Crystal record: ZrGa7 (Fm-3m)

This crystal was derived from ZrAl7 (Fm-3m) by replacing Al by Ga.

The geometry is from r2SCAN (our DFT code, 500 eV cutoff) under symmetry constraints. Values from the hybrid HSE06 (our DFT code), PBEsol (our DFT code) and the machine-learned potential PET-MAD-S 1.6 follow a separate relaxation.

Computing times, on virtual CPUs of a shared Intel Xeon server
Method | k-points | One run
r2SCAN (our DFT code) | 8×8×8 | 68 s on 1 CPU
r2SCAN (GPAW) | 8×8×8 | not given
PBEsol (our DFT code) | 8×8×8 | 36 s on 1 CPU
r2SCAN (our DFT code, second run) | 8×8×8 | 39 s on 1 CPU
HSE06 (our DFT code) | 7×7×7 | 57 s on 8 CPUs
HSEsol (our DFT code) | 7×7×7 | 57 s on 8 CPUs
PET-MAD-S 1.6 | n/a | 1.2 s on 1 CPU
One run is the wall time to compute the 8-atom cell from scratch, at fixed geometry with those k-points, plus any analysis of its bands, orbitals and charges, which differs between methods.

HSE06 tends to make a metal's bands too wide and its moments too large, so a GGA is often nearer to measurement. The density of states is a broadened average over interpolated bands, and can be 20% or more from the value at the Fermi level itself.

Property | r2SCAN | HSE06 | PBEsol | PET-MAD-S 1.6
Formation energy (eV/atom) | −0.118 | −0.166 | −0.202 | −0.209
Volume per atom (Å³) | 17.58 | 17.86 | 17.31 | 17.40
Bulk modulus (GPa) | n/a | 77 | 81 | 82
Density of states at E_F (states/eV per atom) | 0.48 | 0.45 | 0.50 | n/a
Highest phonon at Γ (cm⁻¹) | n/a | 212 | 216 | 218

It has no band gap in r2SCAN, and the states at the Fermi level are mainly Ga p and Zr d. It has none in HSE06 or HSEsol either. With 11×11×11 k-points in place of 8×8×8, r2SCAN gives a density of states at E_F of 0.42 states/eV per atom. GAM in the program VASP disagrees on the formation energy, giving −0.403 eV/atom.

At 0 K, PBEsol finds it unstable, with imaginary vibration at the zone centre (down to 25i cm⁻¹).

The crystal is cubic (Fm-3m). Its primitive cell in JSON:
{"lattice_angstrom": [[0.0, 4.1276, 4.1276], [4.1276, 0.0, 4.1276], [4.1276, 4.1276, 0.0]], "species": ["Ga", "Ga", "Ga", "Ga", "Ga", "Ga", "Ga", "Zr"], "fractional": [[0.5, 0.5, 0.5], [0.5, 0.0, 0.0], [0.5, 0.0, 0.5], [0.0, 0.5, 0.5], [0.0, 0.5, 0.0], [0.5, 0.5, 0.0], [0.0, 0.0, 0.5], [0.0, 0.0, 0.0]]}